Relaxed structures: Nb6WC2N5

One point defect at a time was put into Nb6WC2N5: C-on-N antisite (site 2 of 5); N vacancy (site 5 of 5); Nb vacancy (site 5 of 6). The perfect cell has 28 atoms. Its lattice was held, and the atoms relaxed.

Nb6WC2N5 (P1), relaxed in r2SCAN:
28
Lattice="0 -5.9223 0 6.284 -1.4806 0.0202 0.5036 1.4806 8.1963" pbc="T T T"
N 0.333 -4.442 0.764
N 0.333 -1.48 0.764
Nb 1.998 -5.923 0.982
Nb 1.998 -2.962 0.982
N 4.022 -5.923 1.944
N 4.022 -2.961 1.944
Nb 5.666 -4.442 2.152
Nb 5.666 -1.481 2.152
C 1.385 -2.961 3.126
C 1.385 0 3.126
Nb 3.043 -4.442 3.34
Nb 3.043 -1.481 3.34
N 5.015 -4.442 4.346
N 5.015 -1.48 4.346
Nb 0.436 -4.442 4.489
Nb 0.436 -1.48 4.489
C 2.493 -4.441 5.49
C 2.493 -1.48 5.49
W 4.081 -2.961 5.68
W 4.081 0 5.68
N 6.053 -5.923 6.657
N 6.053 -2.961 6.657
Nb 1.478 -2.961 6.836
Nb 1.478 0 6.836
N 3.497 -2.961 7.793
N 3.497 0 7.793
Nb 5.124 -4.442 8.005
Nb 5.124 -1.481 8.005

Nb6WC2N5 (P1), relaxed in PBEsol:
28
Lattice="0 -5.8847 0 6.246 -1.4712 0.0189 0.4991 1.4712 8.1447" pbc="T T T"
N 0.332 -4.413 0.763
N 0.332 -1.471 0.763
Nb 1.987 -5.885 0.973
Nb 1.987 -2.943 0.973
N 3.995 -5.885 1.932
N 3.995 -2.942 1.932
Nb 5.631 -4.414 2.139
Nb 5.631 -1.471 2.139
C 1.376 -2.942 3.105
C 1.376 0 3.105
Nb 3.026 -4.414 3.314
Nb 3.026 -1.471 3.314
N 4.988 -4.413 4.316
N 4.988 -1.471 4.316
Nb 0.43 -4.414 4.463
Nb 0.43 -1.471 4.463
C 2.472 -4.413 5.453
C 2.472 -1.471 5.453
W 4.058 -2.942 5.644
W 4.058 0 5.644
N 6.019 -5.885 6.614
N 6.019 -2.942 6.614
Nb 1.464 -2.942 6.794
Nb 1.464 0 6.794
N 3.472 -2.942 7.744
N 3.472 0 7.744
Nb 5.092 -4.414 7.955
Nb 5.092 -1.471 7.955

A neutral C-on-N antisite (site 2 of 5) in Nb6WC2N5 (P1), 28-atom cell, relaxed in r2SCAN:
28
Lattice="0 -5.9223 0 6.284 -1.4806 0.0202 0.5036 1.4806 8.1963" pbc="T T T"
N 0.335 -4.437 0.764
N 0.335 -1.485 0.762
Nb 1.997 -5.921 0.98
Nb 1.996 -2.962 0.979
N 4.018 -5.919 1.935
N 4.018 -2.965 1.935
Nb 5.666 -4.441 2.152
Nb 5.662 -1.481 2.155
C 1.383 -2.966 3.115
C 1.387 0.006 3.123
Nb 3.04 -4.442 3.341
Nb 3.044 -1.481 3.335
N 5.017 -4.441 4.348
C 5.016 -1.482 4.346
Nb 0.433 -4.443 4.491
Nb 0.434 -1.478 4.493
C 2.487 -4.444 5.488
C 2.492 -1.479 5.495
W 4.086 -2.957 5.679
W 4.087 -0.004 5.681
N 6.058 -5.917 6.665
N 6.057 -2.967 6.664
Nb 1.481 -2.961 6.839
Nb 1.48 0 6.836
N 3.495 -2.959 7.8
N 3.495 -0.003 7.8
Nb 5.124 -4.441 8.006
Nb 5.124 -1.482 8.003

A neutral C-on-N antisite (site 2 of 5) in Nb6WC2N5 (P1), 28-atom cell, relaxed in PBEsol:
28
Lattice="0 -5.8847 0 6.246 -1.4712 0.0189 0.4991 1.4712 8.1447" pbc="T T T"
N 0.334 -4.409 0.762
N 0.334 -1.475 0.761
Nb 1.985 -5.884 0.971
Nb 1.985 -2.943 0.97
N 3.992 -5.882 1.925
N 3.992 -2.945 1.925
Nb 5.631 -4.413 2.14
Nb 5.628 -1.471 2.141
C 1.375 -2.947 3.095
C 1.378 0.005 3.103
Nb 3.024 -4.414 3.314
Nb 3.027 -1.471 3.308
N 4.989 -4.412 4.318
C 4.989 -1.473 4.316
Nb 0.429 -4.414 4.464
Nb 0.43 -1.47 4.466
C 2.466 -4.416 5.452
C 2.472 -1.469 5.458
W 4.062 -2.94 5.643
W 4.063 -0.003 5.645
N 6.023 -5.88 6.621
N 6.021 -2.947 6.62
Nb 1.467 -2.942 6.797
Nb 1.465 0 6.794
N 3.47 -2.94 7.75
N 3.47 -0.002 7.75
Nb 5.092 -4.413 7.956
Nb 5.092 -1.472 7.953

A neutral N vacancy (site 5 of 5) in Nb6WC2N5 (P1), 28-atom cell, relaxed in r2SCAN:
27
Lattice="0 -5.9223 0 6.284 -1.4806 0.0202 0.5036 1.4806 8.1963" pbc="T T T"
N 0.331 -1.48 0.771
Nb 2.023 -5.932 0.979
Nb 2.018 -2.951 0.978
N 4.019 -5.929 1.946
N 4.015 -2.957 1.95
Nb 5.65 -4.428 2.17
Nb 5.649 -1.498 2.17
C 1.375 -2.965 3.104
C 1.373 0.003 3.104
Nb 3.034 -4.444 3.331
Nb 3.037 -1.478 3.34
N 5.012 -4.437 4.347
N 5.016 -1.484 4.351
Nb 0.432 -4.443 4.486
Nb 0.436 -1.479 4.495
C 2.491 -4.44 5.485
C 2.49 -1.481 5.482
W 4.084 -2.961 5.681
W 4.083 0.001 5.677
N 6.059 -5.911 6.666
N 6.063 -2.972 6.668
Nb 1.496 -2.96 6.83
Nb 1.479 0.001 6.845
N 3.506 -2.961 7.786
N 3.501 0 7.792
Nb 5.107 -4.44 8.002
Nb 5.133 -1.482 8.004

A neutral N vacancy (site 5 of 5) in Nb6WC2N5 (P1), 28-atom cell, relaxed in PBEsol:
27
Lattice="0 -5.8847 0 6.246 -1.4712 0.0189 0.4991 1.4712 8.1447" pbc="T T T"
N 0.33 -1.471 0.768
Nb 2.01 -5.893 0.969
Nb 2.004 -2.934 0.968
N 3.996 -5.892 1.932
N 3.989 -2.938 1.939
Nb 5.616 -4.402 2.153
Nb 5.615 -1.486 2.153
C 1.367 -2.945 3.084
C 1.365 0.002 3.085
Nb 3.019 -4.416 3.306
Nb 3.021 -1.469 3.314
N 4.985 -4.408 4.316
N 4.989 -1.475 4.321
Nb 0.427 -4.415 4.46
Nb 0.431 -1.469 4.468
C 2.47 -4.41 5.449
C 2.468 -1.473 5.446
W 4.061 -2.942 5.646
W 4.061 0.001 5.641
N 6.024 -5.875 6.622
N 6.028 -2.952 6.625
Nb 1.481 -2.941 6.794
Nb 1.466 0.001 6.803
N 3.477 -2.943 7.739
N 3.475 0 7.745
Nb 5.076 -4.412 7.953
Nb 5.1 -1.472 7.954

A neutral Nb vacancy (site 5 of 6) in Nb6WC2N5 (P1), 28-atom cell, relaxed in r2SCAN:
27
Lattice="0 -5.9223 0 6.284 -1.4806 0.0202 0.5036 1.4806 8.1963" pbc="T T T"
N 0.314 -4.435 0.777
N 0.316 -1.482 0.763
Nb 2.01 -5.939 1.043
Nb 1.977 -2.947 1.044
N 4.014 -6.014 1.873
N 4.007 -2.881 1.874
Nb 5.633 -1.488 2.133
Nb 5.506 -4.435 2.207
C 1.271 -2.847 3.075
C 1.327 -0.108 3.077
Nb 2.993 -1.484 3.285
N 4.998 -1.477 4.336
N 5.114 -4.469 4.419
Nb 0.63 -4.427 4.417
Nb 0.433 -1.485 4.496
C 2.53 -1.479 5.483
C 2.556 -4.438 5.607
W 4.095 -2.988 5.69
W 4.123 0.031 5.663
N 6.084 -5.925 6.639
N 6.041 -2.957 6.668
Nb 1.501 -2.961 6.861
Nb 1.502 0.007 6.852
N 3.493 -2.951 7.806
N 3.492 -0.008 7.787
Nb 5.123 -4.452 8
Nb 5.118 -1.469 7.997

A neutral Nb vacancy (site 5 of 6) in Nb6WC2N5 (P1), 28-atom cell, relaxed in PBEsol:
27
Lattice="0 -5.8847 0 6.246 -1.4712 0.0189 0.4991 1.4712 8.1447" pbc="T T T"
N 0.309 -4.405 0.775
N 0.314 -1.475 0.764
Nb 2 -5.896 1.035
Nb 1.969 -2.934 1.037
N 3.989 -5.976 1.861
N 3.983 -2.861 1.862
Nb 5.601 -1.477 2.121
Nb 5.476 -4.408 2.19
C 1.263 -2.826 3.054
C 1.322 -0.109 3.057
Nb 2.984 -1.475 3.268
N 4.981 -1.465 4.307
Nb 0.61 -4.401 4.396
N 5.089 -4.441 4.385
Nb 0.43 -1.474 4.473
C 2.506 -1.469 5.451
C 2.531 -4.411 5.568
W 4.07 -2.968 5.647
W 4.095 0.028 5.621
N 6.049 -5.887 6.594
N 6.009 -2.938 6.626
Nb 1.485 -2.942 6.818
Nb 1.485 0.006 6.811
N 3.465 -0.008 7.737
N 3.469 -2.932 7.752
Nb 5.089 -4.424 7.947
Nb 5.085 -1.46 7.945
